Cubic Na3Li5O4 from first principles

This crystal was derived from Li2O (Fm-3m) by replacing 37.5% of the Li by Na in an ordered pattern.

We optimised the atoms and lattice with plane-wave PBEsol in VASP, keeping the symmetry. We then ran the hybrid HSE06@PBE (GPAW) and r2SCAN (VASP) on the result. For comparison we relaxed it with the machine-learned potential PET-OMAD-S.

Computing times, on virtual CPUs of a shared server
Method | k-points | One run
PBEsol (VASP) | 6×6×6 | not given
r2SCAN (VASP) | 6×6×6 | not given
HSE06@PBE (GPAW) | 3×3×3 | 71 s on 2 CPUs
PET-OMAD-S | n/a | under 1 s on 1 CPU
One run is the wall time to compute the 12-atom cell from scratch, at fixed geometry with those k-points, plus any analysis of its bands, orbitals and charges, which differs between methods.

A machine-learned potential finds that this structure, once disturbed, distorts and gains at least 54 meV per atom.

data_Na3Li5O4
_symmetry_space_group_name_H-M 'P-43m'
_symmetry_Int_Tables_number 215
_cell_length_a 5.019
_cell_length_b 5.019
_cell_length_c 5.019
_cell_angle_alpha 90
_cell_angle_beta 90
_cell_angle_gamma 90
loop_
_atom_site_label
_atom_site_fract_x
_atom_site_fract_y
_atom_site_fract_z
Na1 0 0.5 0.5
Li1 0 0 0
Li2 0 0 0.5
Li3 0.5 0.5 0.5
O1 0.2364 0.2364 0.2364

Band gap (eV): PBEsol gives 3.39, HSE06@PBE gives 5.03, r2SCAN gives 4.18
Formation energy (eV/atom): PBEsol gives −1.521
Volume per atom (Å³): PBEsol gives 10.53, PET-OMAD-S gives 10.55
Harmonic-mean electron mass (m_e): PBEsol gives 0.493
Mean electronic permittivity: PBEsol gives 3.03

In PBEsol the gap is direct in this ordered cell; the valence edge is mainly O p; the conduction edge is mainly O s, Na s and Li s.

At 0 K, PBEsol finds it unstable, with imaginary vibration at the zone centre (down to 126i cm⁻¹).